Crystal record: Li3Ni11As7 (Pm)

The starting structure is Materials Project mp-1222560.

VASP relaxed the atoms and the lattice in PBE, with PBE PAW potentials (Li_sv, Ni_pv, As), a 520 eV cutoff, Gaussian smearing of 0.1 eV and 3×7×3 k-points along the computed cell's own vectors. The spins are collinear and spin–orbit coupling is left out, so no moment has an orbital part. An atom's moment is the part within a sphere round it, so the atoms' moments needn't add up to the cell's.

Computing times, on virtual CPUs of a shared server
Method | k-points | Work | Runs | Total CPU time
PBE (VASP) | 3×7×3 | 1 cell of 21 atoms, relaxed | 5 | 4.9 h
A total includes any relaxation, mostly from another method's geometry, and further runs for band edges, spin states, other properties or references, whose cells and meshes can differ.

The PBE formation energy is against the pure elements, each relaxed by the same method, and has no fitted corrections. In a test on known compounds, such values lay typically 0.05 eV per atom from measured enthalpies, and over 0.18 in one case of ten. It doesn't show whether the crystal is stable against other compounds.

The crystal is monoclinic (Pm). Its 21-atom cell in JSON:
{"lattice_angstrom": [[9.3297, 0.0, 0.022], [0.0, 3.7232, 0.0], [-4.6124, 0.0, 8.1173]], "species": ["Li", "Li", "Li", "Ni", "Ni", "Ni", "Ni", "Ni", "Ni", "Ni", "Ni", "Ni", "Ni", "Ni", "As", "As", "As", "As", "As", "As", "As"], "fractional": [[0.6611, 0.5, 0.3341], [0.3433, 0.0, 0.6715], [0.9004, 0.5, 0.7803], [0.7217, 0.0, 0.8389], [0.1631, 0.0, 0.8782], [0.1202, 0.0, 0.287], [0.5704, 0.5, 0.6158], [0.384, 0.5, 0.9545], [0.0411, 0.5, 0.4255], [0.9511, 0.0, 0.5683], [0.4294, 0.0, 0.3786], [0.6182, 0.0, 0.0518], [0.2105, 0.5, 0.1205], [0.8827, 0.5, 0.0944], [0.5897, 0.5, 0.8801], [0.1289, 0.5, 0.7047], [0.2924, 0.5, 0.416], [0.0042, 0.0, 0.0073], [0.7049, 0.0, 0.5769], [0.4146, 0.0, 0.1268], [0.8683, 0.0, 0.2884]]}

Spin moments in μB, in the same order of atoms:
PBE: 0.00 0.00 0.00 0.00 0.00 0.00 0.00 0.00 0.00 0.00 0.00 0.00 0.00 0.00 0.00 0.00 0.00 0.00 0.00 0.00 0.00

Property | Method and value
Net spin moment of the 21-atom cell | PBE gives 0.00 μB
Formation energy | PBE gives −0.402 eV/atom
Volume | PBE gives 13.45 Å³ per atom

In PBE the state given has no atom with a moment of 0.1 μB or more, and no gap or one of under 0.1 eV. Its spins started with sizes of 1.5 μB on Ni. The crystal was first relaxed from a start with parallel spins, and two other patterns of signs were then tried at that geometry. Both ended with much the same moments as the first. An order that wasn't tried may lie lower. The relaxation kept the symmetry of the atoms and their starting spins. Any distortions of under 0.02 Å were then averaged out.